Relaxed structures: Sc3Ga2N5

In Sc3Ga2N5, one N atom in 15 (next to 3 Ga and 3 Sc) was replaced by C or O. All runs used one cell of 30 atoms, in which the atoms and the lattice relaxed.

C substituting for N (next to 3 Ga and 3 Sc) in Sc3Ga2N5 (C2/m), 1 in 15, relaxed in PBEsol (VASP):
30
Lattice="5.1679 -4.6809 0.0408 5.1679 4.6809 0.0408 -3.7061 0 6.5798" pbc="T T T"
Sc 5.168 -3.125 0.045
Sc 5.168 0.004 0.045
Sc 5.182 3.121 0.044
N 8.93 -0.002 0.724
N 3.762 1.562 0.683
N 3.774 -1.56 0.764
Sc 7.535 -1.56 1.438
Sc 2.354 0.003 1.413
Sc 7.522 1.557 1.454
N 0.926 -1.56 2.046
N 6.07 0.012 2.044
N 0.902 1.548 2.003
Ga 4.803 -1.56 2.643
Ga -0.448 -0.017 2.629
Ga 4.72 1.577 2.669
N 3.408 3.121 3.285
N 3.24 -3.218 3.363
N 3.24 0.098 3.363
Ga 1.894 -1.56 4.004
Ga 1.87 1.534 4.016
Ga 7.038 0.027 4.057
C 5.747 -1.56 4.528
N 0.546 -0.026 4.587
N 5.714 1.586 4.627
Sc -0.899 -1.56 5.212
Sc -0.9 1.548 5.213
Sc 4.268 0.013 5.254
N 2.867 -1.56 5.948
N -2.28 -0.001 5.954
N 2.888 1.561 5.995

O substituting for N (next to 3 Ga and 3 Sc) in Sc3Ga2N5 (C2/m), 1 in 15, relaxed in PBEsol (VASP):
30
Lattice="5.148 -4.6583 0.0109 5.148 4.6583 0.0109 -3.7299 0 6.5818" pbc="T T T"
Sc 5.15 3.106 0.046
N 3.731 -1.553 0.667
N 8.883 0 0.706
N 3.735 1.553 0.695
Sc 7.496 -1.553 1.385
Sc 2.349 0.002 1.353
Sc 7.497 1.551 1.364
N 0.877 -1.553 2.057
N 6.021 -0.018 2.097
N 0.874 1.571 2.086
Ga 4.66 -1.553 2.525
Ga -0.408 0.026 2.617
Ga 4.739 1.527 2.628
N 3.305 -3.072 3.295
N 3.305 -0.033 3.295
N 3.193 3.106 3.347
Ga 7.089 0.063 3.941
Ga 1.941 1.49 3.931
Ga 1.859 -1.553 3.97
N 0.534 0.019 4.531
N 5.682 1.534 4.542
O 5.636 -1.553 4.664
Sc -0.94 -1.553 5.218
Sc -0.94 1.55 5.243
Sc 4.208 0.002 5.254
N 2.829 -1.553 5.924
N -2.33 0.002 5.9
N 2.818 1.551 5.911
Sc 1.414 -3.108 6.575
Sc 1.414 0.002 6.575
